Relaxed structures: C2P2O6S2

In C2P2O6S2 at 6 GPa, every S atom was replaced by Se or Te. Each began in the structure of C2P2O6S2, and the atoms and the lattice relaxed at 6 GPa within its symmetry.

C2P2O6Te2 (C2/c), at 6 GPa, relaxed in r2SCAN+D3(BJ):
{"group": "C2/c", "cell": {"a": 7.289, "b": 6.534, "c": 12.099, "beta": 101.24}, "sites": [["C", "8f", 0.0723, 0.0312, 0.5504], ["O", "8f", 0.0209, 0.0334, 0.1484], ["O", "8f", 0.0864, 0.4554, 0.8556], ["O", "8f", 0.0917, 0.2374, 0.5405], ["P", "8f", 0.2058, 0.4087, 0.9747], ["Te", "8f", 0.2322, 0.4324, 0.6779]]}

C2P2O6Te2 (C2/c), at 6 GPa, relaxed in rVV10:
{"group": "C2/c", "cell": {"a": 7.365, "b": 6.696, "c": 12.209, "beta": 101.28}, "sites": [["C", "8f", 0.0759, 0.0275, 0.5499], ["O", "8f", 0.029, 0.0427, 0.1486], ["O", "8f", 0.0928, 0.432, 0.8494], ["O", "8f", 0.0997, 0.2311, 0.5451], ["P", "8f", 0.2003, 0.4059, 0.9767], ["Te", "8f", 0.2345, 0.4041, 0.6903]]}

C2P2O6Te2 (C2/c), at 6 GPa, relaxed in HSE06+D3(BJ):
{"group": "C2/c", "cell": {"a": 7.13, "b": 6.466, "c": 12.052, "beta": 101.05}, "sites": [["C", "8f", 0.0736, 0.0275, 0.5507], ["O", "8f", 0.0204, 0.0439, 0.1471], ["O", "8f", 0.0858, 0.4546, 0.8539], ["O", "8f", 0.0932, 0.2364, 0.5446], ["P", "8f", 0.2007, 0.4082, 0.9759], ["Te", "8f", 0.2304, 0.427, 0.6809]]}
